Computed properties of TiZr2Se6 (Immm)

This crystal was derived from HfZr2O6 (Immm; itself made from ZrO2 by substitution) by replacing Hf by Ti, then replacing O by Se.

Method
We optimised the atoms and lattice with plane-wave PBE, keeping the symmetry. We then ran r2SCAN on the result. For comparison we relaxed it with the machine-learned potential MACE-MPA-0.

Computing times, on virtual CPUs of a shared Intel Xeon (Granite Rapids) server
Method | k-points | One run
PBE | 7×7×7 | 1.8 min on 6 CPUs
r2SCAN | 7×7×7 | 2.2 min on 4 CPUs
HSE06 | 4×4×4 | 3.7 min on 12 CPUs
MACE-MPA-0 | n/a | under 1 s on 1 CPU
One run is the wall time to compute the 9-atom cell from scratch, at fixed geometry with those k-points, plus any analysis of its bands, orbitals and charges, which differs between methods.

A machine-learned potential finds that this structure, once disturbed, distorts and gains at least 270 meV per atom. The density of states is a broadened average over interpolated bands, and can be 20% or more from the value at the Fermi level itself. Bulk TiZr2Se6 was computed with parallel spins. At its relaxed geometry under PBE, the lower of two antiparallel starts ends within 15 meV per magnetic atom, so the true order is left open.

Structure
Orthorhombic, Immm (No. 71), with a = 4.880 Å, b = 6.611 Å, c = 12.777 Å
Se 4h (1/2, 0.227, 0), 8l (0, 0.263, 0.1623)
Zr 4i (0, 0, 0.3349)
Ti 2a (0, 0, 0)

Stability
At 0 K, MACE-MPA-0 finds almost no stiffness against one strain.

Properties
Formation energy (eV/atom): PBE gives −0.915, MACE-MPA-0 gives −0.944
Spin moment per atom (μB): PBE gives 0.06, r2SCAN gives 0.09
Volume per atom (Å³): PBE gives 22.90, MACE-MPA-0 gives 22.64
Density of states at E_F (states/eV per atom): PBE gives 0.57, r2SCAN gives 0.38

It has no band gap in PBE, and the states at the Fermi level are mainly Ti d and Se p.